Magnetic moments of BaMn2F7 (C2/c)

The starting structure is that of BaCuFeF7 (C2), with Fe replaced by Mn, and Cu replaced by Mn.

VASP relaxed the atoms and the lattice in PBE+U, with PBE PAW potentials (F, Mn_pv, Ba_sv_GW), a 520 eV cutoff, Gaussian smearing of 0.05 eV, U = 3.9 eV on Mn d and 3×3×5 k-points along the computed cell's own vectors. r2SCAN was run once at that geometry, with no U, from the same starting spins. The spins are collinear and spin–orbit coupling is left out, so no moment has an orbital part. An atom's moment is the part within a sphere round it, so the atoms' moments needn't add up to the cell's. In a test, such moments on V to Ni lay typically 0.2 to 0.4 μB from measured ordered moments. In a test, a search of spin orders like the one below ended with antiparallel spins for three in four known antiferromagnets, and with parallel ones for seven in eight ferromagnets.

Computing times, on virtual CPUs of a shared Intel Xeon server
Method | k-points | Work | Runs | Total CPU time
PBE+U (VASP) | 3×3×5 | 1 cell of 20 atoms, relaxed | 5 | 2.5 h
r2SCAN (VASP) | 3×3×5 | 1 cell of 20 atoms, fixed geometry | 1 | 72 min
A total includes any relaxation, mostly from another method's geometry, and further runs for band edges, spin states, other properties or references, whose cells and meshes can differ.

A machine-learned potential finds that the relaxed structure, once disturbed, distorts and gains about 10 meV per atom or more. The PBE+U formation energy is against the pure elements, each relaxed by the same method but with no U on Mn. It includes the fitted corrections of Wang et al. (2021) that the Materials Project uses: −0.462 eV for each F and −1.668 eV for each Mn. In a test on known compounds, such values lay typically 0.05 eV per atom from measured enthalpies, and over 0.18 in one case of ten. It doesn't show whether the crystal is stable against other compounds.

The crystal is monoclinic, C2/c (No. 15), with a = 11.029 Å, b = 10.062 Å, c = 5.934 Å, β = 118.6°. These and the sites are of the conventional cell, and the computed one has 20 atoms.

Element | Site | Position | Spin moment in PBE+U (μB) | Spin moment in r2SCAN (μB)
F | 8f | 0.1240, 0.4605, 0.0216 | 0.00 | 0.02
F | 8f | 0.2518, 0.2185, 0.2234 | 0.03 | 0.05
F | 8f | 0.1319, 0.0597, 0.4902 | 0.03 | 0.06
F | 4e | 0, 0.1746, 3/4 | −0.04 | −0.01
Mn | 8f | 0.3090, 0.3950, 0.1229 | 4.32 | 4.21
Ba | 4e | 0, 0.3192, 1/4 | 0.00 | 0.00

Net spin moment of the 20-atom cell: PBE+U gives 18.00 μB, r2SCAN gives 18.00 μB
Formation energy: PBE+U gives −3.275 eV/atom
Volume: PBE+U gives 14.45 Å³ per atom

In PBE+U the state given has parallel spins, and a gap at the computed k-points. Its spins started with sizes of 5 μB on Mn. The crystal was first relaxed from a start with parallel spins, and two other patterns of signs were then tried at that geometry. The first state is the one given. The nearest other had antiparallel spins that cancel, and lay 6 meV per atom of Mn above it. So small a difference leaves the true order open. The relaxation kept the symmetry of the atoms and their starting spins. Any distortions of under 0.02 Å were then averaged out. The crystal started in the space group C2 and ended in C2/c.